Relaxed structures: La2Pt3As

In La2Pt3As, one As atom in 6 was replaced by P, Zn or Bi. All runs used one cell of 36 atoms, in which the atoms and the lattice relaxed.

La2Pt3As (Fmmm), relaxed in r2SCAN:
{"group": "Fmmm", "cell": {"a": 8.073, "b": 8.839, "c": 15.326}, "sites": [["As", "8i", 0, 0, 0.1661], ["La", "8f", 0.25, 0.25, 0.25], ["La", "8g", 0.2397, 0, 0.5], ["Pt", "8i", 0, 0, 0.3292], ["Pt", "16m", 0, 0.2434, 0.0851]]}

La2Pt3As (Fmmm), relaxed in PBEsol:
{"group": "Fmmm", "cell": {"a": 7.934, "b": 8.772, "c": 15.215}, "sites": [["As", "8i", 0, 0, 0.3338], ["La", "8f", 0.25, 0.25, 0.25], ["La", "8g", 0.2409, 0, 0], ["Pt", "8i", 0, 0, 0.1706], ["Pt", "16m", 0, 0.2435, 0.4149]]}

La2Pt3As (Fmmm), relaxed in r2SCAN+D3(BJ)-ATM:
{"group": "Fmmm", "cell": {"a": 8.017, "b": 8.818, "c": 15.298}, "sites": [["As", "8i", 0, 0, 0.1661], ["La", "8f", 0.25, 0.25, 0.25], ["La", "8g", 0.2401, 0, 0.5], ["Pt", "8i", 0, 0, 0.3291], ["Pt", "16m", 0, 0.2434, 0.0851]]}

La2Pt3As (Fmmm), relaxed in HSE06:
{"group": "Fmmm", "cell": {"a": 8.03, "b": 8.829, "c": 15.33}, "sites": [["As", "8i", 0, 0, 0.334], ["La", "8f", 0.25, 0.25, 0.25], ["La", "8g", 0.2393, 0, 0], ["Pt", "8i", 0, 0, 0.1717], ["Pt", "16m", 0, 0.2422, 0.4146]]}

P substituting for As in La2Pt3As (Fmmm), 1 in 6, relaxed in r2SCAN:
{"group": "Fmm2", "cell": {"a": 8.806, "b": 24.233, "c": 15.3}, "sites": [["As", "4a", 0, 0, 0.6675], ["As", "8c", 0, 0.1664, 0.1674], ["As", "8c", 0, 0.1665, 0.4993], ["La", "8b", 0.25, 0.25, 0.0835], ["La", "8c", 0, 0.0792, 0.3332], ["La", "8c", 0, 0.0861, 0.8337], ["La", "8c", 0, 0.2466, 0.8333], ["La", "16e", 0.2499, 0.0827, 0.5832], ["P", "4a", 0, 0, 0.9993], ["Pt", "4a", 0, 0, 0.1528], ["Pt", "4a", 0, 0, 0.501], ["Pt", "8c", 0, 0.1666, 0.0043], ["Pt", "8c", 0, 0.1667, 0.6622], ["Pt", "8d", 0.23, 0, 0.9227], ["Pt", "8d", 0.2487, 0, 0.7499], ["Pt", "16e", 0.2435, 0.1666, 0.4185], ["Pt", "16e", 0.2435, 0.1665, 0.2484]]}

P substituting for As in La2Pt3As (Fmmm), 1 in 6, relaxed in PBEsol:
{"group": "Fmm2", "cell": {"a": 8.742, "b": 23.834, "c": 15.176}, "sites": [["As", "4a", 0, 0, 0.6673], ["As", "8c", 0, 0.1663, 0.1673], ["As", "8c", 0, 0.1665, 0.4995], ["La", "8b", 0.25, 0.25, 0.0837], ["La", "8c", 0, 0.0797, 0.3333], ["La", "8c", 0, 0.0858, 0.8338], ["La", "8c", 0, 0.247, 0.8331], ["La", "16e", 0.2498, 0.0828, 0.0831], ["P", "4a", 0, 0, 0.9996], ["Pt", "4a", 0, 0, 0.1539], ["Pt", "4a", 0, 0, 0.5009], ["Pt", "8c", 0, 0.1666, 0.6625], ["Pt", "8c", 0, 0.1667, 0.0041], ["Pt", "8d", 0.2309, 0, 0.9224], ["Pt", "8d", 0.2482, 0, 0.7497], ["Pt", "16e", 0.2436, 0.1666, 0.4185], ["Pt", "16e", 0.2437, 0.1664, 0.2483]]}

P substituting for As in La2Pt3As (Fmmm), 1 in 6, relaxed in r2SCAN+D3(BJ)-ATM:
{"group": "Fmm2", "cell": {"a": 8.784, "b": 24.067, "c": 15.272}, "sites": [["As", "4a", 0, 0, 0.6675], ["As", "8c", 0, 0.1664, 0.1674], ["As", "8c", 0, 0.1665, 0.4993], ["La", "8b", 0.25, 0.25, 0.0835], ["La", "8c", 0, 0.0794, 0.3333], ["La", "8c", 0, 0.0859, 0.8336], ["La", "8c", 0, 0.2468, 0.8333], ["La", "16e", 0.25, 0.0827, 0.5832], ["P", "4a", 0, 0, 0.9993], ["Pt", "4a", 0, 0, 0.1529], ["Pt", "4a", 0, 0, 0.5012], ["Pt", "8c", 0, 0.1666, 0.0044], ["Pt", "8c", 0, 0.1667, 0.6621], ["Pt", "8d", 0.2302, 0, 0.9226], ["Pt", "8d", 0.2486, 0, 0.7498], ["Pt", "16e", 0.2435, 0.1666, 0.4185], ["Pt", "16e", 0.2436, 0.1665, 0.2484]]}

P substituting for As in La2Pt3As (Fmmm), 1 in 6, relaxed in HSE06:
{"group": "Fmm2", "cell": {"a": 8.787, "b": 24.075, "c": 15.333}, "sites": [["As", "4a", 0, 0, 0.3323], ["As", "8c", 0, 0.1664, 0.8325], ["As", "8c", 0, 0.1665, 0.5007], ["La", "8b", 0.25, 0.25, 0.4163], ["La", "8c", 0, 0.0791, 0.6666], ["La", "8c", 0, 0.0858, 0.1663], ["La", "8c", 0, 0.2465, 0.1668], ["La", "16e", 0.2498, 0.0823, 0.9169], ["P", "4a", 0, 0, 0.0009], ["Pt", "4a", 0, 0, 0.4972], ["Pt", "4a", 0, 0, 0.8487], ["Pt", "8c", 0, 0.1666, 0.3389], ["Pt", "8c", 0, 0.1666, 0.9946], ["Pt", "8d", 0.2284, 0, 0.0772], ["Pt", "8d", 0.2471, 0, 0.2506], ["Pt", "16e", 0.2423, 0.1666, 0.5813], ["Pt", "16e", 0.2424, 0.1664, 0.7518]]}

Zn substituting for As in La2Pt3As (Fmmm), 1 in 6, relaxed in r2SCAN:
{"group": "Fmm2", "cell": {"a": 8.863, "b": 24.042, "c": 15.37}, "sites": [["As", "4a", 0, 0, 0.3327], ["As", "8c", 0, 0.1664, 0.8329], ["As", "8c", 0, 0.1679, 0.5007], ["La", "8b", 0.25, 0.25, 0.4169], ["La", "8c", 0, 0.0807, 0.666], ["La", "8c", 0, 0.0854, 0.1691], ["La", "8c", 0, 0.2462, 0.166], ["La", "16e", 0.246, 0.0825, 0.4153], ["Pt", "4a", 0, 0, 0.4948], ["Pt", "4a", 0, 0, 0.8397], ["Pt", "8c", 0, 0.1635, 0.9954], ["Pt", "8c", 0, 0.1667, 0.3372], ["Pt", "8d", 0.2434, 0, 0.0813], ["Pt", "8d", 0.2437, 0, 0.2526], ["Pt", "16e", 0.243, 0.1669, 0.7519], ["Pt", "16e", 0.2442, 0.1661, 0.5816], ["Zn", "4a", 0, 0, 0.0015]]}

Zn substituting for As in La2Pt3As (Fmmm), 1 in 6, relaxed in PBEsol:
{"group": "Fmm2", "cell": {"a": 8.795, "b": 23.611, "c": 15.261}, "sites": [["As", "4a", 0, 0, 0.3331], ["As", "8c", 0, 0.1664, 0.8328], ["As", "8c", 0, 0.1681, 0.5006], ["La", "8b", 0.25, 0.25, 0.4169], ["La", "8c", 0, 0.0809, 0.6659], ["La", "8c", 0, 0.0852, 0.1689], ["La", "8c", 0, 0.2466, 0.166], ["La", "16e", 0.2465, 0.0826, 0.4155], ["Pt", "4a", 0, 0, 0.4945], ["Pt", "4a", 0, 0, 0.8386], ["Pt", "8c", 0, 0.1638, 0.9955], ["Pt", "8c", 0, 0.1667, 0.3371], ["Pt", "8d", 0.2426, 0, 0.2529], ["Pt", "8d", 0.2448, 0, 0.082], ["Pt", "16e", 0.2432, 0.1669, 0.7519], ["Pt", "16e", 0.2443, 0.1659, 0.5815], ["Zn", "4a", 0, 0, 0.0014]]}

Zn substituting for As in La2Pt3As (Fmmm), 1 in 6, relaxed in r2SCAN+D3(BJ)-ATM:
{"group": "Fmm2", "cell": {"a": 8.843, "b": 23.868, "c": 15.341}, "sites": [["As", "4a", 0, 0, 0.3327], ["As", "8c", 0, 0.1664, 0.8329], ["As", "8c", 0, 0.168, 0.5008], ["La", "8b", 0.25, 0.25, 0.417], ["La", "8c", 0, 0.0809, 0.6661], ["La", "8c", 0, 0.0854, 0.1691], ["La", "8c", 0, 0.2463, 0.166], ["La", "16e", 0.246, 0.0826, 0.4153], ["Pt", "4a", 0, 0, 0.4948], ["Pt", "4a", 0, 0, 0.8397], ["Pt", "8c", 0, 0.1635, 0.9954], ["Pt", "8c", 0, 0.1668, 0.3372], ["Pt", "8d", 0.2433, 0, 0.0813], ["Pt", "8d", 0.2438, 0, 0.2525], ["Pt", "16e", 0.243, 0.1669, 0.7519], ["Pt", "16e", 0.2442, 0.166, 0.5815], ["Zn", "4a", 0, 0, 0.0015]]}

Zn substituting for As in La2Pt3As (Fmmm), 1 in 6, relaxed in HSE06:
{"group": "Fmm2", "cell": {"a": 8.865, "b": 23.893, "c": 15.38}, "sites": [["As", "4a", 0, 0, 0.3328], ["As", "8c", 0, 0.1663, 0.8329], ["As", "8c", 0, 0.1682, 0.5008], ["La", "8b", 0.25, 0.25, 0.4171], ["La", "8c", 0, 0.0807, 0.6661], ["La", "8c", 0, 0.0857, 0.1699], ["La", "8c", 0, 0.246, 0.1657], ["La", "16e", 0.2448, 0.0827, 0.4149], ["Pt", "4a", 0, 0, 0.4934], ["Pt", "4a", 0, 0, 0.8392], ["Pt", "8c", 0, 0.1633, 0.9945], ["Pt", "8c", 0, 0.1669, 0.3379], ["Pt", "8d", 0.2416, 0, 0.2533], ["Pt", "8d", 0.2445, 0, 0.0817], ["Pt", "16e", 0.2416, 0.167, 0.7523], ["Pt", "16e", 0.2429, 0.166, 0.5812], ["Zn", "4a", 0, 0, 0.0016]]}

Bi substituting for As in La2Pt3As (Fmmm), 1 in 6, relaxed in r2SCAN:
{"group": "Fmm2", "cell": {"a": 8.912, "b": 24.228, "c": 15.436}, "sites": [["As", "4a", 0, 0, 0.6684], ["As", "8c", 0, 0.1669, 0.4986], ["As", "8c", 0, 0.1678, 0.1668], ["Bi", "4a", 0, 0, 0.9983], ["La", "8b", 0.25, 0.25, 0.0807], ["La", "8c", 0, 0.0815, 0.3333], ["La", "8c", 0, 0.0894, 0.8279], ["La", "8c", 0, 0.2469, 0.8348], ["La", "16e", 0.2424, 0.0856, 0.5867], ["Pt", "4a", 0, 0, 0.1743], ["Pt", "4a", 0, 0, 0.5102], ["Pt", "8c", 0, 0.1658, 0.0045], ["Pt", "8c", 0, 0.1684, 0.6626], ["Pt", "8d", 0.2362, 0, 0.4128], ["Pt", "8d", 0.2379, 0, 0.7463], ["Pt", "16e", 0.2426, 0.1682, 0.248], ["Pt", "16e", 0.2445, 0.1667, 0.4184]]}

Bi substituting for As in La2Pt3As (Fmmm), 1 in 6, relaxed in PBEsol:
{"group": "Fmm2", "cell": {"a": 8.843, "b": 23.778, "c": 15.333}, "sites": [["As", "4a", 0, 0, 0.3317], ["As", "8c", 0, 0.1668, 0.5011], ["As", "8c", 0, 0.1682, 0.8334], ["Bi", "4a", 0, 0, 0.0015], ["La", "8b", 0.25, 0.25, 0.4203], ["La", "8c", 0, 0.0819, 0.6668], ["La", "8c", 0, 0.0888, 0.1727], ["La", "8c", 0, 0.2471, 0.1646], ["La", "16e", 0.2419, 0.0855, 0.4128], ["Pt", "4a", 0, 0, 0.49], ["Pt", "4a", 0, 0, 0.8258], ["Pt", "8c", 0, 0.1648, 0.9958], ["Pt", "8c", 0, 0.1691, 0.3371], ["Pt", "8d", 0.2365, 0, 0.587], ["Pt", "8d", 0.2382, 0, 0.2535], ["Pt", "16e", 0.2426, 0.1687, 0.752], ["Pt", "16e", 0.2445, 0.1662, 0.5817]]}

Bi substituting for As in La2Pt3As (Fmmm), 1 in 6, relaxed in r2SCAN+D3(BJ)-ATM:
{"group": "Fmm2", "cell": {"a": 8.888, "b": 24.053, "c": 15.413}, "sites": [["As", "4a", 0, 0, 0.3316], ["As", "8c", 0, 0.167, 0.5014], ["As", "8c", 0, 0.1681, 0.8332], ["Bi", "4a", 0, 0, 0.0017], ["La", "8b", 0.25, 0.25, 0.4195], ["La", "8c", 0, 0.0816, 0.6668], ["La", "8c", 0, 0.0891, 0.1722], ["La", "8c", 0, 0.2469, 0.165], ["La", "16e", 0.2423, 0.0855, 0.4133], ["Pt", "4a", 0, 0, 0.4897], ["Pt", "4a", 0, 0, 0.8259], ["Pt", "8c", 0, 0.1655, 0.9954], ["Pt", "8c", 0, 0.1685, 0.3375], ["Pt", "8d", 0.2363, 0, 0.5871], ["Pt", "8d", 0.238, 0, 0.2536], ["Pt", "16e", 0.2426, 0.1683, 0.752], ["Pt", "16e", 0.2445, 0.1665, 0.5816]]}

Bi substituting for As in La2Pt3As (Fmmm), 1 in 6, relaxed in HSE06:
{"group": "Fmm2", "cell": {"a": 8.896, "b": 24.071, "c": 15.463}, "sites": [["As", "4a", 0, 0, 0.3314], ["As", "8c", 0, 0.1669, 0.5017], ["As", "8c", 0, 0.1682, 0.833], ["Bi", "4a", 0, 0, 0.002], ["La", "8b", 0.25, 0.25, 0.4198], ["La", "8c", 0, 0.0815, 0.6669], ["La", "8c", 0, 0.0895, 0.1726], ["La", "8c", 0, 0.2468, 0.165], ["La", "16e", 0.2419, 0.0857, 0.413], ["Pt", "4a", 0, 0, 0.4886], ["Pt", "4a", 0, 0, 0.8268], ["Pt", "8c", 0, 0.1653, 0.9939], ["Pt", "8c", 0, 0.1687, 0.3389], ["Pt", "8d", 0.2369, 0, 0.5868], ["Pt", "8d", 0.2371, 0, 0.2538], ["Pt", "16e", 0.2411, 0.1683, 0.7524], ["Pt", "16e", 0.2432, 0.1665, 0.5812]]}
